Relaxed structures: Hf5Co4Zn

Films of Hf5Co4Zn with (110) faces were cut to different thicknesses. Each has the bulk's composition, and bare surfaces. The in-plane lattice was held at the bulk's, and all atoms relaxed.

Hf5Co4Zn (P4/mmm), spin-polarized, relaxed in r2SCAN (doubtful):
{"group": "P4/mmm", "cell": {"a": 3.177, "c": 16.12}, "sites": [["Co", "2h", 0.5, 0.5, 0.098], ["Co", "2h", 0.5, 0.5, 0.2957], ["Hf", "1a", 0, 0, 0], ["Hf", "2g", 0, 0, 0.1964], ["Hf", "2g", 0, 0, 0.3927], ["Zn", "1d", 0.5, 0.5, 0.5]]}

The (110) surface of Hf5Co4Zn (P4/mmm), 4.4 Å film, spin-polarized, relaxed in PBEsol:
20
Lattice="15.7752 0 0 0 4.4418 0 0 0 15.2217" pbc="T T F"
Hf 0 2.221 6.49
Hf 3.058 2.221 6.487
Hf 6.073 2.221 6.489
Hf 9.702 2.221 6.489
Hf 12.718 2.221 6.487
Zn 7.888 0 6.577
Co 1.54 0 6.797
Co 4.652 0 6.784
Co 11.123 0 6.784
Co 14.235 0 6.797
Co 1.54 2.221 8.425
Co 4.652 2.221 8.438
Co 11.123 2.221 8.438
Co 14.235 2.221 8.425
Zn 7.888 2.221 8.645
Hf 0 0 8.732
Hf 3.058 0 8.734
Hf 6.073 0 8.733
Hf 9.702 0 8.733
Hf 12.718 0 8.734

The (110) surface of Hf5Co4Zn (P4/mmm), 4.4 Å film, spin-polarized, relaxed in r2SCAN (doubtful):
20
Lattice="16.1198 0 0 0 4.4929 0 0 0 15.2217" pbc="T T F"
Hf 0 2.246 6.48
Hf 3.102 2.246 6.479
Hf 6.155 2.246 6.483
Hf 9.965 2.246 6.483
Hf 13.018 2.246 6.479
Zn 8.06 0 6.675
Co 1.559 0 6.778
Co 4.726 0 6.759
Co 11.394 0 6.759
Co 14.561 0 6.778
Co 1.559 2.246 8.444
Co 14.561 2.246 8.444
Co 4.726 2.246 8.462
Zn 8.06 2.246 8.547
Co 11.394 2.246 8.462
Hf 0 0 8.742
Hf 3.102 0 8.743
Hf 6.155 0 8.738
Hf 9.965 0 8.738
Hf 13.018 0 8.743

The (110) surface of Hf5Co4Zn (P4/mmm), 6.7 Å film, spin-polarized, relaxed in PBEsol:
30
Lattice="15.7752 0 0 0 4.4418 0 0 0 17.4434" pbc="T T F"
Zn 7.888 0 6.389
Hf 0 2.221 6.504
Hf 3.062 2.221 6.496
Hf 6.095 2.221 6.482
Hf 9.681 2.221 6.482
Hf 12.714 2.221 6.496
Co 4.688 0 6.747
Co 11.088 0 6.747
Co 1.551 0 6.753
Co 14.224 0 6.753
Hf 0 0 8.722
Hf 3.105 0 8.722
Hf 6.206 0 8.722
Hf 9.57 0 8.722
Hf 12.67 0 8.722
Co 1.573 2.221 8.722
Co 4.702 2.221 8.722
Zn 7.888 2.221 8.722
Co 11.073 2.221 8.722
Co 14.203 2.221 8.722
Co 1.551 0 10.691
Co 4.688 0 10.697
Co 11.088 0 10.697
Co 14.224 0 10.691
Hf 0 2.221 10.94
Hf 3.062 2.221 10.948
Hf 12.714 2.221 10.948
Hf 6.095 2.221 10.962
Hf 9.681 2.221 10.962
Zn 7.888 0 11.054

The (110) surface of Hf5Co4Zn (P4/mmm), 8.9 Å film, spin-polarized, relaxed in PBEsol:
40
Lattice="15.7752 0 0 0 4.4418 0 0 0 19.6651" pbc="T T F"
Zn 7.888 0 6.397
Hf 0 2.221 6.523
Hf 3.068 2.221 6.499
Hf 6.09 2.221 6.453
Hf 9.685 2.221 6.453
Hf 12.708 2.221 6.499
Co 1.542 0 6.8
Co 4.668 0 6.763
Co 11.107 0 6.763
Co 14.233 0 6.8
Co 1.572 2.221 8.646
Co 4.691 2.221 8.639
Co 11.084 2.221 8.639
Co 14.203 2.221 8.646
Hf 0 0 8.746
Hf 3.108 0 8.737
Hf 6.201 0 8.699
Hf 9.574 0 8.699
Hf 12.668 0 8.737
Zn 7.888 2.221 8.653
Hf 0 2.221 10.919
Hf 3.108 2.221 10.928
Hf 12.668 2.221 10.928
Co 1.572 0 11.019
Co 4.691 0 11.026
Zn 7.888 0 11.012
Co 11.084 0 11.026
Co 14.203 0 11.019
Hf 6.201 2.221 10.966
Hf 9.574 2.221 10.966
Co 1.542 2.221 12.865
Co 4.668 2.221 12.902
Co 11.107 2.221 12.902
Co 14.233 2.221 12.865
Hf 0 0 13.142
Hf 3.068 0 13.166
Hf 6.09 0 13.212
Hf 9.685 0 13.212
Hf 12.708 0 13.166
Zn 7.888 2.221 13.268

The (110) surface of Hf5Co4Zn (P4/mmm), 8.9 Å film, spin-polarized, relaxed in r2SCAN (doubtful):
40
Lattice="16.1198 0 0 0 4.4929 0 0 0 19.6651" pbc="T T F"
Hf 3.143 2.246 6.439
Hf 6.231 2.246 6.416
Hf 9.888 2.246 6.416
Hf 12.976 2.246 6.439
Zn 8.06 0 6.451
Hf 0 2.246 6.452
Co 1.578 0 6.725
Co 4.783 0 6.701
Co 11.336 0 6.701
Co 14.541 0 6.725
Hf 0 0 8.711
Hf 3.17 0 8.702
Hf 6.337 0 8.687
Hf 9.782 0 8.687
Hf 12.95 0 8.702
Co 1.588 2.246 8.653
Co 4.797 2.246 8.654
Zn 8.06 2.246 8.65
Co 11.322 2.246 8.654
Co 14.532 2.246 8.653
Co 1.588 0 11.012
Co 4.797 0 11.011
Zn 8.06 0 11.015
Co 11.322 0 11.011
Co 14.532 0 11.012
Hf 0 2.246 10.954
Hf 3.17 2.246 10.963
Hf 6.337 2.246 10.979
Hf 9.782 2.246 10.979
Hf 12.95 2.246 10.963
Co 1.578 2.246 12.941
Co 14.541 2.246 12.941
Co 4.783 2.246 12.964
Co 11.336 2.246 12.964
Hf 0 0 13.213
Hf 3.143 0 13.226
Hf 6.231 0 13.249
Hf 9.888 0 13.249
Hf 12.976 0 13.226
Zn 8.06 2.246 13.214
